Bi2SO5 (P1)

The starting structure is a calculated one from the Alexandria database (agm003468513).

The geometry is from HSE06 (VASP, 520 eV cutoff). Values from r2SCAN (VASP) follow a separate relaxation.

Computing times, on virtual CPUs of a shared Intel Xeon server
Method | k-points | One run
HSE06 (VASP) | 4×4×3 | 9.2 min on 16 CPUs
r2SCAN (VASP) | 7×7×4 | 3.7 min on 2 CPUs
mBJ (VASP) | 7×7×4 | 6.1 min on 1 CPU
rMS-RPBEl (VASP) | 7×7×4 | 5.8 min on 1 CPU
LC-ωPBE (VASP) | 4×4×2 | 2.7 min on 16 CPUs
HSE06+BSE (VASP) | 8×8×5 | 61 min on 16 CPUs
One run is the wall time to compute the 8-atom cell from scratch, at fixed geometry with those k-points, plus any analysis of its bands, orbitals and charges, which differs between methods. Semilocal runs correct the energies, forces and stresses of HSE06 (VASP) for a coarse k-mesh, and a single run's time leaves them out. The time of a method with +BSE in its name includes its semilocal bands and screening, but not the run whose gap it borrows.

A machine-learned potential finds that this structure, once disturbed, distorts and gains at least 24 meV per atom. Spin-orbit coupling is left out of the properties listed below, though the crystal holds Bi. The formation energy's elemental references include the S8 molecule. The HSE06 k-mesh is coarse, which can put its gap about 0.05 eV off.

data_Bi2SO5
_symmetry_space_group_name_H-M 'P1'
_symmetry_Int_Tables_number 1
_cell_length_a 4.163
_cell_length_b 4.263
_cell_length_c 6.996
_cell_angle_alpha 105.5
_cell_angle_beta 99.36
_cell_angle_gamma 91.95
loop_
_atom_site_label
_atom_site_fract_x
_atom_site_fract_y
_atom_site_fract_z
O1 0.1191 0.507 0.3894
O2 0.517 0.8186 0.8136
O3 0.6378 0.3674 0.1387
O4 0.7332 0.9062 0.364
O5 0.9912 0.3239 0.8154
S1 0.7596 0.5591 0.3605
Bi1 0.9816 0.999 0.0015
Bi2 0.4379 0.3038 0.6517

At 0 K, PBEsol in the program VASP finds no imaginary vibration at the zone centre, though the machine-learned potential SevenNet-l3i5 finds it unstable, with imaginary vibration in a supercell of 64 atoms (down to 75i cm⁻¹).

Property | Method and value
Band gap (eV) | HSE06 gives 3.26, r2SCAN gives 2.48
Formation energy (eV/atom) | HSE06 gives −1.240, r2SCAN gives −1.355
Volume per atom (Å³) | HSE06 gives 14.71, r2SCAN gives 14.41

In HSE06 the gap is indirect. LC-ωPBE typically makes a semiconductor's gap 4.5 eV too wide. The hybrid LC-ωPBE in the program VASP disagrees on the band gap, giving 8.21 eV. Local-orbital vdW-DF-cx in the program SIESTA disagrees on the band gap, giving 1.65 eV. Excitons were added by the Bethe-Salpeter equation (HSE06+BSE, in VASP), on r2SCAN bands moved rigidly to the gap of HSE06. The equation's k-mesh and limited bands can put its refractive index 5% off, or 10% near the absorption edge. HSE06's gap is often 1 to 3 eV too narrow in a wide-gap crystal, and about 1 eV in a thin film, which puts the excitons too low by as much, and an index up to 15% too high. In HSE06+BSE, the mean refractive index at 589 nm is 2.43.